Relaxed structures: Sc4AlN5

In Sc4AlN5, every Al atom was replaced by Ga, Y or In. Each began in the structure of Sc4AlN5, and the atoms and the lattice relaxed within its symmetry.

Sc4AlN5 (Immm), relaxed in LDA (Quantum ESPRESSO):
{"group": "Immm", "cell": {"a": 3.075, "b": 4.396, "c": 15.353}, "sites": [["Al", "2a", 0, 0, 0], ["N", "2d", 0, 0.5, 0], ["N", "4j", 0, 0.5, 0.2004], ["N", "4j", 0, 0.5, 0.4072], ["Sc", "4i", 0, 0, 0.1976], ["Sc", "4i", 0, 0, 0.4023]]}

Sc4AlN5 (Immm), relaxed in OFR2 (VASP):
{"group": "Immm", "cell": {"a": 3.111, "b": 4.45, "c": 15.535}, "sites": [["Al", "2a", 0, 0, 0], ["N", "2d", 0, 0.5, 0], ["N", "4j", 0, 0.5, 0.2005], ["N", "4j", 0, 0.5, 0.4076], ["Sc", "4i", 0, 0, 0.1977], ["Sc", "4i", 0, 0, 0.4025]]}

Sc4GaN5 (Immm), relaxed in LDA (Quantum ESPRESSO):
{"group": "Immm", "cell": {"a": 3.104, "b": 4.42, "c": 15.406}, "sites": [["Ga", "2a", 0, 0, 0], ["N", "2d", 0, 0.5, 0], ["N", "4j", 0, 0.5, 0.2], ["N", "4j", 0, 0.5, 0.4034], ["Sc", "4i", 0, 0, 0.1983], ["Sc", "4i", 0, 0, 0.402]]}

Sc4YN5 (Immm), relaxed in PBEsol (VASP):
{"group": "Immm", "cell": {"a": 3.215, "b": 4.569, "c": 16.113}, "sites": [["N", "2d", 0, 0.5, 0], ["N", "4j", 0, 0.5, 0.1995], ["N", "4j", 0, 0.5, 0.3933], ["Sc", "4i", 0, 0, 0.2018], ["Sc", "4i", 0, 0, 0.3967], ["Y", "2a", 0, 0, 0]]}

Sc4YN5 (Immm), relaxed in LDA (Quantum ESPRESSO):
{"group": "Immm", "cell": {"a": 3.185, "b": 4.527, "c": 15.968}, "sites": [["N", "2d", 0, 0.5, 0], ["N", "4j", 0, 0.5, 0.1995], ["N", "4j", 0, 0.5, 0.3929], ["Sc", "4i", 0, 0, 0.202], ["Sc", "4i", 0, 0, 0.3966], ["Y", "2a", 0, 0, 0]]}

Sc4YN5 (Immm), relaxed in r2SCAN (VASP):
{"group": "Immm", "cell": {"a": 3.241, "b": 4.608, "c": 16.247}, "sites": [["N", "2d", 0, 0.5, 0], ["N", "4j", 0, 0.5, 0.1994], ["N", "4j", 0, 0.5, 0.3932], ["Sc", "4i", 0, 0, 0.2017], ["Sc", "4i", 0, 0, 0.3967], ["Y", "2a", 0, 0, 0]]}

Sc4InN5 (Immm), relaxed in LDA (Quantum ESPRESSO):
{"group": "Immm", "cell": {"a": 3.166, "b": 4.464, "c": 15.749}, "sites": [["In", "2a", 0, 0, 0], ["N", "2d", 0, 0.5, 0], ["N", "4j", 0, 0.5, 0.1988], ["N", "4j", 0, 0.5, 0.3942], ["Sc", "4i", 0, 0, 0.2004], ["Sc", "4i", 0, 0, 0.3991]]}

Sc4InN5 (Immm), relaxed in OFR2 (VASP):
{"group": "Immm", "cell": {"a": 3.205, "b": 4.523, "c": 15.953}, "sites": [["In", "2a", 0, 0, 0], ["N", "2d", 0, 0.5, 0], ["N", "4j", 0, 0.5, 0.199], ["N", "4j", 0, 0.5, 0.3946], ["Sc", "4i", 0, 0, 0.2004], ["Sc", "4i", 0, 0, 0.3991]]}
